Crystal record: IrCo2 (P3m1)

The starting structure is that of Co (P6_3/mmc), with 1/3 of the Co replaced by Ir in one ordered arrangement.

We optimised the atoms and lattice with plane-wave PBE in VASP, keeping the symmetry. For comparison we relaxed it with the machine-learned potential MACE-MPA-0.

Computing times, on virtual CPUs of a shared server
Method | k-points | One run
PBE (VASP) | 13×13×1 | 3.5 min on 4 CPUs
MACE-MPA-0 | n/a | under 1 s on 1 CPU
One run is the wall time to compute the 12-atom cell from scratch, at fixed geometry with those k-points, plus any analysis of its bands, orbitals and charges, which differs between methods.

The relaxed crystal lies within 0.1 Å of the higher symmetry P-6m2. In a test of crystals so near a higher symmetry, about one in twenty had stopped over 1 meV per atom short of its minimum. The density of states is a broadened average over interpolated bands, and can be 20% or more from the value at the Fermi level itself. Bulk IrCo2 was computed with one antiparallel order, which can lower its symmetry. At its relaxed geometry under PBE, the parallel order ends about 15 meV per magnetic atom higher, and no other order was tried. The k-mesh alone can make changes of about 3% in the density of states, so its trend here is hardly resolved.

{"space_group": "P3m1 (No. 156)", "abc_angstrom": [2.644, 2.644, 12.291], "angles": [90, 90, 120], "sites": [["Co", "1b", 0.3333, 0.6667, 0.843], ["Co", "1a", 0, 0, 0.0012], ["Co", "1b", 0.3333, 0.6667, 0.1582], ["Co", "1b", 0.3333, 0.6667, 0.4989], ["Ir", "1a", 0, 0, 0.6699], ["Ir", "1a", 0, 0, 0.3288]]}

Property | PBE | MACE-MPA-0
Formation energy (eV/atom) | 0.043 | 0.038
Volume per atom (Å³) | 12.40 | 12.40
Bulk modulus (GPa) | n/a | 262
Density of states within 0.4 eV of E_F (states/eV per atom) | 1.16 | n/a

It has no band gap in PBE, and the states at the Fermi level are mainly Co d and Ir d.

At 0 K, MACE-MPA-0 finds no imaginary vibration at the zone centre. In PBE it is unstable against its elements.